Computed properties of Ru3NiSi4 (R3)

This crystal was modelled from Co3NiSi4 (R3; itself made from CoSi by substitution) by replacing Co by Ru.

Method
Quantum ESPRESSO relaxed the cell in PBEsol, with GBRV 1.5 ultrasoft PBEsol pseudopotentials, cutoffs of 45 Ry for the orbitals and 360 Ry for the density, and Gaussian smearing of 0.1 eV. That geometry also served for LAK (VASP). A copy was also relaxed with the machine-learned potential PET-OMat-S and PBE (VASP).

Computing times, on virtual CPUs of a shared server
Method | k-points | One run
PBEsol (Quantum ESPRESSO) | 9×9×9 | 2 min on 8 CPUs
PBE (VASP) | 9×9×9 | not given
LAK (VASP) | 9×9×9 | not given
PET-OMat-S | n/a | under 1 s on 1 CPU
One run is the wall time to compute the 8-atom cell from scratch, at fixed geometry with those k-points, plus any analysis of its bands, orbitals and charges, which differs between methods.

The density of states is a broadened average over interpolated bands, and can be 20% or more from the value at the Fermi level itself. The properties listed below are for a state with no moment on Ni.

Structure
The crystal is trigonal (R3). Its primitive cell in POSCAR format:
Ru3NiSi4
1.0
3.2527 1.878 2.715
-3.2527 1.878 2.715
0 -3.7559 2.715
Si Ru Ni
4 3 1
Direct
0.8327 0.1565 0.3457
0.1565 0.3457 0.8327
0.6598 0.6598 0.6598
0.3457 0.8327 0.1565
0.15 0.8643 0.6312
0.8643 0.6312 0.15
0.6312 0.15 0.8643
0.3597 0.3597 0.3597

Stability
At 0 K, PET-OMat-S finds no imaginary vibration in a supercell of 64 atoms.

Properties
Property | Method and value
Formation energy (eV/atom) | PBEsol gives −0.655, PET-OMat-S gives −0.597, PBE gives −0.573
Volume per atom (Å³) | PBEsol gives 12.44, PET-OMat-S gives 12.74, PBE gives 12.82
Bulk modulus (GPa) | PET-OMat-S gives 206
Density of states at E_F (states/eV per atom) | PBEsol gives 0.66, LAK gives 0.60, PBE gives 0.68

It has no band gap in PBEsol, and the states at the Fermi level are mainly Ru d.